Sr2CdZnO2Se2 (P3m1)

This crystal was derived from Ba2CdZnO2S2 (P3m1) by replacing Ba by Sr, then replacing S by Se.

We optimised the atoms and lattice with plane-wave HSE06 in our DFT code, keeping the symmetry. For comparison we relaxed it with r2SCAN (our DFT code) and the machine-learned potential MACE-MPA-0.

Computing times, on virtual CPUs of a shared Intel Xeon server
Method | k-points | One run
HSE06 (our DFT code) | 6×6×2 | 88 s on 2 CPUs
r2SCAN (our DFT code) | 8×8×2 | 66 s on 1 CPU
LAK (VASP) | 8×8×2 | not given
SCAN+rVV10 (VASP) | 8×8×2 | not given
MACE-MPA-0 | n/a | under 1 s on 1 CPU
One run is the wall time to compute the 8-atom cell from scratch, at fixed geometry with those k-points, plus any analysis of its bands, orbitals and charges, which differs between methods. Semilocal runs correct the energies, forces and stresses of HSE06 (our DFT code) for a coarse k-mesh, and a single run's time leaves them out.

Band gap (eV): HSE06 gives 2.58, r2SCAN gives 2.12
Formation energy (eV/atom): HSE06 gives −1.830, r2SCAN gives −1.935, MACE-MPA-0 gives −1.796
Volume per atom (Å³): HSE06 gives 22.00, r2SCAN gives 21.88, MACE-MPA-0 gives 22.47
Bulk modulus (GPa): HSE06 gives 57, r2SCAN gives 60, MACE-MPA-0 gives 48
Harmonic-mean electron mass (m_e): HSE06 gives 0.217, r2SCAN gives 0.218
Harmonic-mean hole mass (m_e): HSE06 gives 0.46, r2SCAN gives 0.48

In HSE06 the gap is direct.

At 0 K, PBEsol in our DFT code finds no imaginary vibration at the zone centre.

The crystal is trigonal (P3m1). Its primitive cell in JSON:
{"lattice_angstrom": [[4.0674, 0.0, 0.0], [-2.0337, 3.5225, 0.0], [0.0, 0.0, 12.2824]], "species": ["O", "O", "Se", "Se", "Zn", "Cd", "Sr", "Sr"], "fractional": [[0.6667, 0.3333, 0.0617], [0.6667, 0.3333, 0.5432], [0.0, 0.0, 0.292], [0.3333, 0.6667, 0.8141], [0.6667, 0.3333, 0.2153], [0.6667, 0.3333, 0.7163], [0.0, 0.0, 0.0058], [0.3333, 0.6667, 0.4859]]}